Relaxed structures: Si2GeSn

Biaxial strain was applied to Si2GeSn in the (001) plane. Positive strain is tensile. The atoms and the rest of the lattice relaxed, so that the only stress is the imposed one.

Si2GeSn (P-4m2), relaxed in LDA (VASP):
{"group": "P-4m2", "cell": {"a": 4.047, "c": 5.749}, "sites": [["Ge", "1c", 0.5, 0.5, 0.5], ["Si", "2g", 0, 0.5, 0.2687], ["Sn", "1a", 0, 0, 0]]}

Si2GeSn (P-4m2), -2.4% biaxial strain in the (001) plane, relaxed in LDA (VASP):
{"group": "P-4m2", "cell": {"a": 3.95, "c": 5.862}, "sites": [["Ge", "1c", 0.5, 0.5, 0.5], ["Si", "2g", 0, 0.5, 0.269], ["Sn", "1a", 0, 0, 0]]}

Si2GeSn (P-4m2), -1.2% biaxial strain in the (001) plane, relaxed in LDA (VASP):
{"group": "P-4m2", "cell": {"a": 3.999, "c": 5.806}, "sites": [["Ge", "1c", 0.5, 0.5, 0.5], ["Si", "2g", 0, 0.5, 0.2688], ["Sn", "1a", 0, 0, 0]]}

Si2GeSn (P-4m2), +1.2% biaxial strain in the (001) plane, relaxed in LDA (VASP):
{"group": "P-4m2", "cell": {"a": 4.096, "c": 5.691}, "sites": [["Ge", "1c", 0.5, 0.5, 0.5], ["Si", "2g", 0, 0.5, 0.2686], ["Sn", "1a", 0, 0, 0]]}

Si2GeSn (P-4m2), +2.4% biaxial strain in the (001) plane, relaxed in LDA (VASP):
{"group": "P-4m2", "cell": {"a": 4.144, "c": 5.63}, "sites": [["Ge", "1c", 0.5, 0.5, 0.5], ["Si", "2g", 0, 0.5, 0.2685], ["Sn", "1a", 0, 0, 0]]}

Si2GeSn (P-4m2), +2.4% biaxial strain in the (001) plane, other dimensions held, relaxed in LDA (VASP):
{"group": "P-4m2", "cell": {"a": 4.144, "c": 5.749}, "sites": [["Ge", "1c", 0.5, 0.5, 0.5], ["Si", "2g", 0, 0.5, 0.268], ["Sn", "1a", 0, 0, 0]]}
